Relaxed structures from a DFT study of GaN (P63mc) with Cd on 2.08% of the Ga sites (9.2×10²⁰ cm⁻³); periodic array of neutral dopants, at the undoped r2SCAN lattice

They can include metastable forms, forms that only their symmetry keeps from distorting, and reference structures, such as a clean host or a free molecule. Many lattices were held, and may come from another functional.

A doped cell (1 Cd, 47 Ga and 48 N atoms, net moment 0.6 μB), relaxed in r2SCAN on the undoped crystal's lattice:
96
Lattice="0 0 10.3689 0 11.0292 0 -9.5516 5.5146 0" pbc="T T T"
Ga -4.776 4.596 -0.001
Ga -1.603 4.604 0
Ga -6.355 7.358 0
Ga 0 7.352 -0.001
Ga -7.949 10.119 0
Ga -4.775 10.11 -0.001
Ga -1.594 10.097 0
Ga -3.197 12.872 0
Ga -7.958 15.611 0
N -3.2 1.848 1.942
N -1.609 4.605 1.942
N -6.351 7.363 1.942
N -3.184 7.353 1.948
N -7.943 10.119 1.942
N -1.591 10.091 1.942
N -6.368 12.867 1.948
N -7.96 15.605 1.942
N 0 1.838 1.963
N -4.779 4.598 1.953
N 0 7.349 1.953
N -4.772 10.112 1.953
Ga -3.186 3.678 2.593
Ga 0 3.701 2.567
Ga -7.938 6.421 2.567
Ga -4.773 6.435 2.593
Ga -1.595 6.436 2.593
Ga -6.365 9.192 2.593
Ga -3.185 9.188 2.593
Ga 0 9.188 2.593
Ga -4.779 11.949 2.593
Ga -1.613 11.936 2.567
Ga -7.957 11.951 2.593
Ga -6.367 14.702 2.593
N -3.18 3.674 4.548
N 0 3.879 4.469
N -7.784 6.332 4.469
N -4.746 6.427 4.544
N -1.601 6.463 4.544
N -6.372 9.189 4.548
N -3.205 9.169 4.544
N 0 9.196 4.548
N -1.768 11.847 4.469
N -4.806 11.941 4.544
N -7.951 11.978 4.544
N -6.347 14.683 4.544
Cd 0 1.838 5.197
Ga -4.773 4.594 5.181
Ga -1.598 4.623 5.183
Ga -6.34 7.345 5.183
Ga -3.184 7.353 5.194
Ga 0 7.357 5.181
Ga -7.953 10.138 5.183
Ga -4.779 10.108 5.181
Ga -1.613 10.091 5.183
Ga -6.368 12.867 5.194
Ga -3.211 12.859 5.183
Ga -7.939 15.605 5.183
N -7.955 4.595 7.139
N -4.774 4.594 7.134
N -1.59 4.6 7.139
N -6.365 7.349 7.139
N -3.184 7.353 7.142
N 0 7.355 7.134
N -7.962 10.114 7.139
N -4.778 10.109 7.134
N -1.596 10.11 7.139
N -6.368 12.867 7.142
N -3.186 12.864 7.139
N 0 1.838 7.36
Ga -6.364 3.676 7.777
Ga -3.181 3.675 7.771
Ga 0 3.689 7.813
Ga -7.949 6.428 7.813
Ga -4.774 6.431 7.777
Ga -1.59 6.437 7.777
Ga -6.371 9.189 7.771
Ga -3.188 9.191 7.777
Ga 0 9.195 7.771
Ga -4.778 11.945 7.777
Ga -1.603 11.942 7.813
Ga -7.961 11.952 7.777
N -6.363 3.673 9.727
N -3.187 3.678 9.722
N -4.771 6.431 9.727
N -1.592 6.439 9.727
N -6.365 9.193 9.722
N -3.189 9.188 9.727
N 0 9.187 9.722
N -4.781 11.946 9.727
N -7.959 11.954 9.727
N 0 3.697 9.767
N -7.942 6.423 9.767
N -1.61 11.938 9.767
Ga 0 1.838 10.362
Ga -3.184 7.353 10.366
Ga -6.368 12.867 10.366
